Tetragonal PbAl7 from first principles

This crystal was built from GaAl7 (P4/mmm; itself made from Al by substitution) by replacing Ga by Si, then replacing Si by Pb.

The geometry is from PBEsol (our DFT code, 420 eV cutoff) under symmetry constraints. Values from the machine-learned potential PET-OMat-S, r2SCAN (our DFT code) and optB86b-vdW (VASP) follow a separate relaxation.

Computing times, on virtual CPUs of a shared Intel Xeon (Granite Rapids) server
Method | k-points | One run
PBEsol (our DFT code) | 7×7×10 | 37 s on 1 CPU
optB86b-vdW (VASP) | 7×7×10 | not given
r2SCAN (our DFT code) | 7×7×10 | 30 s on 1 CPU
PET-OMat-S | n/a | under 1 s on 1 CPU
One run is the wall time to compute the 8-atom cell from scratch, at fixed geometry with those k-points, plus any analysis of its bands, orbitals and charges, which differs between methods.

The density of states is a broadened average over interpolated bands, and can be 20% or more from the value at the Fermi level itself. PBEsol: This metal's shear constants change too much with the k-mesh or smearing to give.

Tetragonal, P4/mmm (No. 123), with a = 6.066 Å, c = 3.993 Å
Al 1a (0, 0, 0), 2f (0, 1/2, 0), 4k (0.231, 0.231, 1/2)
Pb 1c (1/2, 1/2, 0)

Formation energy (eV/atom): PBEsol gives 0.141, PET-OMat-S gives 0.162, r2SCAN gives 0.191, optB86b-vdW gives 0.152
Volume per atom (Å³): PBEsol gives 18.36, PET-OMat-S gives 18.88, r2SCAN gives 18.17, optB86b-vdW gives 18.92
Bulk modulus (GPa): PET-OMat-S gives 55, r2SCAN gives 68
Density of states at E_F (states/eV per atom): PBEsol gives 0.40, r2SCAN gives 0.37, optB86b-vdW gives 0.42
Highest phonon at Γ (cm⁻¹): PBEsol gives 302, PET-OMat-S gives 281, r2SCAN gives 316

It has no band gap in PBEsol, and the states at the Fermi level are mainly Al p and Al s. With 9×9×13 k-points in place of 7×7×10, PBEsol gives a density of states at E_F of 0.45 states/eV per atom. Local-orbital BLYP in the program SIESTA disagrees on the volume per atom, giving 21.34 Å³.

At 0 K, PET-OMat-S finds it unstable, with imaginary vibration in a supercell of 64 atoms (down to 26i cm⁻¹). In PBEsol it is unstable against its elements.